Relaxed structures: Ga5AlAs6

Films of Ga5AlAs6 with (010) faces were cut to different thicknesses. Each has the bulk's composition, and bare surfaces. Indices refer to the conventional cell of the ordered crystal (Cm). On the cubic axes of the simpler crystal in which Al and Ga aren't told apart, (010) is of the type {110}. The in-plane lattice was held at the bulk's, and all atoms relaxed.

The (010) surface of Ga5AlAs6 (Cm), 6.1 Å film, relaxed in PBE (GPAW):
12
Lattice="7.0564 0 0 -2.3506 6.6536 0 0 0 17.0752" pbc="T T F"
As 3.896 1.403 6.28
As -0.807 4.73 6.261
Ga 6.095 2.346 6.893
Ga 1.39 5.669 6.893
As 0.586 1.27 8.538
Al 2.973 2.057 8.538
As 2.919 4.569 8.538
Ga -1.744 5.393 8.538
Ga 6.095 2.346 10.182
Ga 1.39 5.669 10.182
As 3.896 1.403 10.795
As -0.807 4.73 10.814

The (010) surface of Ga5AlAs6 (Cm), 12.2 Å film, relaxed in PBE (GPAW):
24
Lattice="7.0564 0 0 -2.3506 6.6536 0 0 0 23.1866" pbc="T T F"
As 3.858 1.43 6.268
As -0.849 4.76 6.254
Ga 6.01 2.408 6.984
Ga 1.302 5.73 6.987
Al 2.845 2.147 8.429
Ga -1.869 5.481 8.435
As 0.499 1.327 8.569
As 2.836 4.633 8.575
As 3.981 1.343 10.516
As -0.718 4.668 10.53
Ga -0.711 2.166 10.617
Ga 1.644 5.493 10.624
Ga 2.819 2.166 12.563
Ga -1.886 5.493 12.57
As 0.457 1.341 12.657
As 2.806 4.67 12.671
As 4.011 1.306 14.612
As -0.677 4.654 14.617
Ga -0.694 2.155 14.751
Al 1.67 5.474 14.758
Ga 2.477 2.403 16.199
Ga 4.834 5.735 16.203
As 0.327 1.433 16.932
As 2.683 4.757 16.919

The (010) surface of Ga5AlAs6 (Cm), 18.3 Å film, relaxed in PBE (GPAW):
36
Lattice="7.0564 0 0 -2.3506 6.6536 0 0 0 29.298" pbc="T T F"
As 3.831 1.449 6.273
As -0.876 4.778 6.258
Ga 5.985 2.425 6.979
Ga 1.277 5.747 6.981
Al 2.824 2.162 8.44
Ga -1.89 5.496 8.446
As 0.476 1.343 8.561
As 2.813 4.649 8.564
As 3.954 1.363 10.534
As -0.745 4.686 10.546
Ga -0.738 2.185 10.598
Ga 1.617 5.513 10.602
As 0.445 1.349 12.622
Ga 2.799 2.182 12.598
As 2.793 4.679 12.633
Ga -1.908 5.507 12.601
As 3.966 1.343 14.649
Ga -0.742 2.189 14.649
As -0.726 4.683 14.649
Al 1.613 5.514 14.649
As 0.445 1.349 16.676
Ga 2.799 2.182 16.701
As 2.793 4.679 16.665
Ga -1.908 5.507 16.697
Ga -0.738 2.185 18.7
Ga 1.617 5.513 18.696
As 3.954 1.363 18.764
As -0.745 4.686 18.752
As 0.476 1.343 20.737
As 2.813 4.649 20.734
Al 2.824 2.162 20.858
Ga -1.89 5.496 20.852
Ga 5.985 2.425 22.319
Ga 1.277 5.747 22.317
As 3.831 1.449 23.025
As -0.876 4.778 23.04
